Crystal record: NbTiSb (P4/nmm)

NbTiSb was built from HfTiSb (P4/nmm) by replacing Hf by Nb.

Structure relaxed by r2SCAN in a DFT program. Relaxed separately: the hybrid HSE06.

Computing times, on virtual CPUs of a shared AMD EPYC server
Method | k-points | One run
r2SCAN | 9×9×5 | 38 s on 1 CPU
r2SCAN+D3(BJ)-ATM | 9×9×5 | 21 s on 1 CPU
HSE06 | 7×7×4 | 58 s on 2 CPUs
HSE12s | 7×7×4 | 75 s on 2 CPUs
One run is the wall time to compute the 6-atom cell from scratch, at fixed geometry with those k-points, plus any analysis of its bands, orbitals and charges, which differs between methods.

A machine-learned potential finds that this structure, once disturbed, distorts and gains at least 31 meV per atom. The plasma energy is the unscreened one, from the bands' slopes on the Fermi surface, which was sampled on a fine grid of its own, and not on the k-mesh. It is not the plasmon's energy, which is shifted by transitions between bands. Among metals that have been measured, Drude fits to optical data mostly come within 10% of such values for simple and noble metals. They are up to about 40% lower for transition metals and their compounds, and lower still for strongly correlated ones. The mean over directions is a root mean square, and can be far from the value in any one direction: here the values in the basal plane and along c differ by a factor of up to 1.9. The product ρλ of resistivity and mean free path follows from the Fermi surface alone, which was sampled on a fine grid of its own, and not on the k-mesh. It assumes one mean free path λ for all electrons, and gives neither ρ nor λ by itself. The smaller it is, the less resistivity a thin film's or wire's surfaces add. As a guide to real films it is rough: among metals that have been measured, fits to resistivity against thickness match it for some, and are larger for most, at times tenfold. The mean over directions is a harmonic one, and can be far from the value in any one direction: here the values in the basal plane and along c differ by a factor of up to 3.5. HSE06 tends to make a metal's bands too wide and its moments too large, so a GGA is often nearer to measurement.

The crystal is tetragonal (P4/nmm). Its primitive cell in POSCAR format:
NbTiSb
1.0
3.8744 0 0
0 3.8744 0
0 0 7.5821
Ti Sb Nb
2 2 2
Direct
0 0 0
0.5 0.5 0
0.5 0 0.7346
0 0.5 0.2654
0.5 0 0.3633
0 0.5 0.6367

Method | Formation energy (eV/atom) | Volume per atom (Å³) | Drude plasma energy (mean over directions), in eV | Resistivity times mean free path, ρλ (mean over directions), in 10⁻¹⁶ Ω m²
r2SCAN | −0.303 | 18.97 | 3.99 | 12.9
HSE06 | −0.350 | 18.67 | n/a | n/a

It has no band gap in r2SCAN, and the states at the Fermi level are mainly Nb d and Ti d. It has none in HSE06 or HSE12s either.

At 0 K, PBEsol in a DFT program finds it unstable against strain.